Orthorhombic Pd4SiGe3 from first principles

This crystal was modelled from Sn4SiGe3 (Pmm2; itself made from Ge by substitution) by replacing Sn by Pd.

Method
The geometry is from r2SCAN (VASP, 500 eV cutoff) under symmetry constraints. Single-point runs followed with optB86b-vdW (VASP). Values from PBEsol (GPAW) and the machine-learned potential SevenNet-l3i5 follow a separate relaxation.

Computing times, on virtual CPUs of a shared Intel Xeon server
Method | k-points | One run
r2SCAN (VASP) | 8×8×3 | not given
PBEsol (GPAW) | 8×8×3 | 3.2 min on 2 CPUs
optB86b-vdW (VASP) | 8×8×3 | not given
SevenNet-l3i5 | n/a | under 1 s on 1 CPU
One run is the wall time to compute the 8-atom cell from scratch, at fixed geometry with those k-points, plus any analysis of its bands, orbitals and charges, which differs between methods.

The cell's proportions changed by 83% as it relaxed. A machine-learned potential finds that this structure, once disturbed, distorts and gains at least 406 meV per atom. The density of states is a broadened average over interpolated bands, and can be 20% or more from the value at the Fermi level itself.

Structure
The crystal is orthorhombic, Pmm2 (No. 25), with a = 2.847 Å, b = 3.893 Å, c = 14.366 Å. Its sites are Si 1d (1/2, 1/2, 0.7398); Ge 1a (0, 0, 0.9853), 1c (1/2, 0, 0.6418), 1b (0, 1/2, 0.8802); Pd 1c (1/2, 0, 0.1180), 1d (1/2, 1/2, 0.2383), 1b (0, 1/2, 0.3882), 1a (0, 0, 0.5083).

Properties
Method | Formation energy (eV/atom) | Volume per atom (Å³) | Density of states at E_F (states/eV per atom)
r2SCAN | 0.366 | 19.91 | 0.65
PBEsol | 0.370 | 19.44 | 0.74
SevenNet-l3i5 | 0.319 | 20.72 | n/a
optB86b-vdW | n/a | n/a | 0.74

It has no band gap in r2SCAN, and the states at the Fermi level are mainly Pd d. SOGGA in the program VASP has no result, as its relaxation didn't settle in 14 steps.

Stability
At 0 K, SevenNet-l3i5 finds it unstable, with imaginary vibration at the zone centre (down to 57i cm⁻¹). In r2SCAN it is unstable against its elements.